Relaxed structures: AgIn5

Hydrostatic pressure was applied to AgIn5. The atoms and the lattice relaxed at each pressure.

AgIn5 (I4/mcm), relaxed in PBEsol:
{"group": "I4/mcm", "cell": {"a": 7.074, "c": 11.613}, "sites": [["Ag", "4a", 0, 0, 0.25], ["In", "4c", 0, 0, 0], ["In", "16l", 0.1506, 0.3494, 0.3612]]}

AgIn5 (I4/mcm), relaxed in r2SCAN+D3(BJ):
{"group": "I4/mcm", "cell": {"a": 7.12, "c": 11.512}, "sites": [["Ag", "4a", 0, 0, 0.25], ["In", "4c", 0, 0, 0], ["In", "16l", 0.1498, 0.3502, 0.3615]]}

AgIn5 (I4/mcm), relaxed in HSE12:
{"group": "I4/mcm", "cell": {"a": 7.197, "c": 11.613}, "sites": [["Ag", "4a", 0, 0, 0.25], ["In", "4c", 0, 0, 0], ["In", "16l", 0.15, 0.35, 0.3613]]}

AgIn5 (I4/mcm), relaxed in HSE06:
{"group": "I4/mcm", "cell": {"a": 7.205, "c": 11.664}, "sites": [["Ag", "4a", 0, 0, 0.25], ["In", "4c", 0, 0, 0], ["In", "16l", 0.1501, 0.3499, 0.3613]]}

AgIn5 (I4/mcm), at 1 GPa, relaxed in r2SCAN:
{"group": "I4/mcm", "cell": {"a": 7.132, "c": 11.513}, "sites": [["Ag", "4a", 0, 0, 0.25], ["In", "4c", 0, 0, 0], ["In", "16l", 0.1499, 0.3501, 0.3614]]}

AgIn5 (I4/mcm), at 1 GPa, relaxed in PBEsol:
{"group": "I4/mcm", "cell": {"a": 7.028, "c": 11.546}, "sites": [["Ag", "4a", 0, 0, 0.25], ["In", "4c", 0, 0, 0], ["In", "16l", 0.1505, 0.3495, 0.3615]]}

AgIn5 (I4/mcm), at 1 GPa, relaxed in r2SCAN+D3(BJ):
{"group": "I4/mcm", "cell": {"a": 7.07, "c": 11.463}, "sites": [["Ag", "4a", 0, 0, 0.25], ["In", "4c", 0, 0, 0], ["In", "16l", 0.1498, 0.3502, 0.3617]]}

AgIn5 (I4/mcm), at 1 GPa, relaxed in HSE12:
{"group": "I4/mcm", "cell": {"a": 7.142, "c": 11.55}, "sites": [["Ag", "4a", 0, 0, 0.25], ["In", "4c", 0, 0, 0], ["In", "16l", 0.1499, 0.3501, 0.3616]]}

AgIn5 (I4/mcm), at 1 GPa, relaxed in HSE06:
{"group": "I4/mcm", "cell": {"a": 7.15, "c": 11.595}, "sites": [["Ag", "4a", 0, 0, 0.25], ["In", "4c", 0, 0, 0], ["In", "16l", 0.15, 0.35, 0.3616]]}

AgIn5 (I4/mcm), at 2 GPa, relaxed in r2SCAN:
{"group": "I4/mcm", "cell": {"a": 7.084, "c": 11.461}, "sites": [["Ag", "4a", 0, 0, 0.25], ["In", "4c", 0, 0, 0], ["In", "16l", 0.1498, 0.3502, 0.3616]]}

AgIn5 (I4/mcm), at 2 GPa, relaxed in PBEsol:
{"group": "I4/mcm", "cell": {"a": 6.987, "c": 11.486}, "sites": [["Ag", "4a", 0, 0, 0.25], ["In", "4c", 0, 0, 0], ["In", "16l", 0.1504, 0.3496, 0.3618]]}

AgIn5 (I4/mcm), at 2 GPa, relaxed in r2SCAN+D3(BJ):
{"group": "I4/mcm", "cell": {"a": 7.025, "c": 11.418}, "sites": [["Ag", "4a", 0, 0, 0.25], ["In", "4c", 0, 0, 0], ["In", "16l", 0.1498, 0.3502, 0.362]]}

AgIn5 (I4/mcm), at 2 GPa, relaxed in HSE12:
{"group": "I4/mcm", "cell": {"a": 7.094, "c": 11.492}, "sites": [["Ag", "4a", 0, 0, 0.25], ["In", "4c", 0, 0, 0], ["In", "16l", 0.1499, 0.3501, 0.3619]]}

AgIn5 (I4/mcm), at 2 GPa, relaxed in HSE06:
{"group": "I4/mcm", "cell": {"a": 7.1, "c": 11.535}, "sites": [["Ag", "4a", 0, 0, 0.25], ["In", "4c", 0, 0, 0], ["In", "16l", 0.15, 0.35, 0.3618]]}

AgIn5 (I4/mcm), at 3 GPa, relaxed in r2SCAN:
{"group": "I4/mcm", "cell": {"a": 7.039, "c": 11.422}, "sites": [["Ag", "4a", 0, 0, 0.25], ["In", "4c", 0, 0, 0], ["In", "16l", 0.1498, 0.3502, 0.3619]]}

AgIn5 (I4/mcm), at 3 GPa, relaxed in PBEsol:
{"group": "I4/mcm", "cell": {"a": 6.948, "c": 11.434}, "sites": [["Ag", "4a", 0, 0, 0.25], ["In", "4c", 0, 0, 0], ["In", "16l", 0.1504, 0.3496, 0.362]]}

AgIn5 (I4/mcm), at 3 GPa, relaxed in r2SCAN+D3(BJ):
{"group": "I4/mcm", "cell": {"a": 6.984, "c": 11.378}, "sites": [["Ag", "4a", 0, 0, 0.25], ["In", "4c", 0, 0, 0], ["In", "16l", 0.1498, 0.3502, 0.3622]]}

AgIn5 (I4/mcm), at 3 GPa, relaxed in HSE12:
{"group": "I4/mcm", "cell": {"a": 7.049, "c": 11.442}, "sites": [["Ag", "4a", 0, 0, 0.25], ["In", "4c", 0, 0, 0], ["In", "16l", 0.1499, 0.3501, 0.3621]]}

AgIn5 (I4/mcm), at 3 GPa, relaxed in HSE06:
{"group": "I4/mcm", "cell": {"a": 7.055, "c": 11.481}, "sites": [["Ag", "4a", 0, 0, 0.25], ["In", "4c", 0, 0, 0], ["In", "16l", 0.15, 0.35, 0.3621]]}
